Crystal record: YGa3Al2N6 (P3m1)

This crystal was built from InGa3Al2N6 (P3m1; itself made from GaN by substitution) by replacing In by Y.

Method
PBEsol: plane-wave DFT (VASP), gave the structure
HSE06+D3(BJ)-ATM: hybrid DFT (our DFT code), at the PBEsol geometry
PET-OMAD-S: machine-learned potential, relaxed for itself

Computing times, on virtual CPUs of a shared Intel Xeon (Granite Rapids) server
Method | k-points | One run
PBEsol (VASP) | 11×11×2 | not given
r2SCAN (our DFT code) | 11×11×2 | 56 s on 1 CPU
HSE06+D3(BJ)-ATM (our DFT code) | 6×6×1 | 4.7 min on 1 CPU
PET-OMAD-S | n/a | under 1 s on 1 CPU
One run is the wall time to compute the 12-atom cell from scratch, at fixed geometry with those k-points, plus any analysis of its bands, orbitals and charges, which differs between methods.

Structure
The crystal is trigonal (P3m1). Its primitive cell in POSCAR format:
YGa3Al2N6
1.0
3.2326 0 0
-1.6163 2.7995 0
0 0 15.9337
N Al Ga Y
6 2 3 1
Direct
0.6667 0.3333 0.2724
0.3333 0.6667 0.1131
0.6667 0.3333 0.6361
0.3333 0.6667 0.4805
0.6667 0.3333 0.9512
0.3333 0.6667 0.7979
0.6667 0.3333 0.5168
0.6667 0.3333 0.8318
0.6667 0.3333 0.151
0.3333 0.6667 0.6746
0.3333 0.6667 0.9899
0.3333 0.6667 0.3347

Y has 4 N at 2.11 to 2.32 Å; Al has 4 N at 1.90 to 1.95 Å; Ga has 4 N at 1.93 to 1.97 Å.

Properties
Method | Band gap (eV) | Formation energy (eV/atom) | Volume per atom (Å³) | Harmonic-mean electron mass (m_e)
PBEsol | 2.13 | −0.967 | 12.02 | 0.241
HSE06+D3(BJ)-ATM | 3.24 | n/a | n/a | n/a
PET-OMAD-S | n/a | −0.954 | 12.05 | n/a

In PBEsol the gap is direct; the valence edge is mainly N p.

Stability
At 0 K, PET-OMAD-S finds it unstable against strain.